Monoclinic Pb6Sn6S8TeSe3 from first principles

Pb6Sn6S8TeSe3 was modelled from Pb3Sn3S4Se2 (P3m1; itself made from PbS by substitution) by replacing 25% of the Se by Te in an ordered pattern.

PBEsol: plane-wave DFT (our DFT code), gave the structure
PET-OMAD-S: machine-learned potential, relaxed for itself

Computing times, on virtual CPUs of a shared AMD EPYC server
Method | k-points | One run
PBEsol (our DFT code) | 5×5×5 | 2.3 min on 4 CPUs
r2SCAN (VASP) | 5×5×5 | not given
MS-B86bl (VASP) | 5×5×5 | not given
HSE06 (our DFT code) | 3×3×3 | 2.2 min on 6 CPUs
HISS+SOC (our DFT code) | 3×3×3 | 7.6 min on 16 CPUs
PET-OMAD-S | n/a | under 1 s on 1 CPU
One run is the wall time to compute the 24-atom cell from scratch, at fixed geometry with those k-points, plus any analysis of its bands, orbitals and charges, which differs between methods.

The formation energy's elemental references include the S8 molecule.

data_Pb6Sn6S8TeSe3
_symmetry_space_group_name_H-M 'Cm'
_symmetry_Int_Tables_number 8
_cell_length_a 41.602
_cell_length_b 4.186
_cell_length_c 7.244
_cell_angle_alpha 90
_cell_angle_beta 99.93
_cell_angle_gamma 90
loop_
_atom_site_label
_atom_site_fract_x
_atom_site_fract_y
_atom_site_fract_z
S1 0.5393 0 0.8755
S2 0.0396 0 0.3737
S3 0.123 0 0.1237
S4 0.622 0 0.6245
S5 0.207 0 0.8747
S6 0.7038 0 0.3719
S7 0.3765 0 0.3786
S8 0.8786 0 0.88
Te1 0.7943 0 0.1286
Se1 0.2949 0 0.6299
Se2 0.4582 0 0.127
Se3 0.9588 0 0.6262
Sn1 0.0016 0 0.9996
Sn2 0.5017 0 0.4978
Sn3 0.3403 0 0.9975
Sn4 0.8389 0 0.5132
Sn5 0.9167 0 0.2497
Sn6 0.4174 0 0.746
Pb1 0.0818 0 0.7485
Pb2 0.5821 0 0.2467
Pb3 0.6651 0 0.9951
Pb4 0.1641 0 0.4992
Pb5 0.2462 0 0.2545
Pb6 0.7483 0 0.738

Property | Method and value
Formation energy (eV/atom) | PBEsol gives −0.487, PET-OMAD-S gives −0.479
Volume per atom (Å³) | PBEsol gives 25.89, PET-OMAD-S gives 25.90
Bulk modulus (GPa) | PET-OMAD-S gives 52

At 0 K, PET-OMAD-S finds no imaginary vibration in a supercell of 48 atoms. Its PBEsol energy of mixing from Pb3Sn3S4Se2 and Pb3Sn3S4Te2 in the P3m1 structure is +3 meV/atom.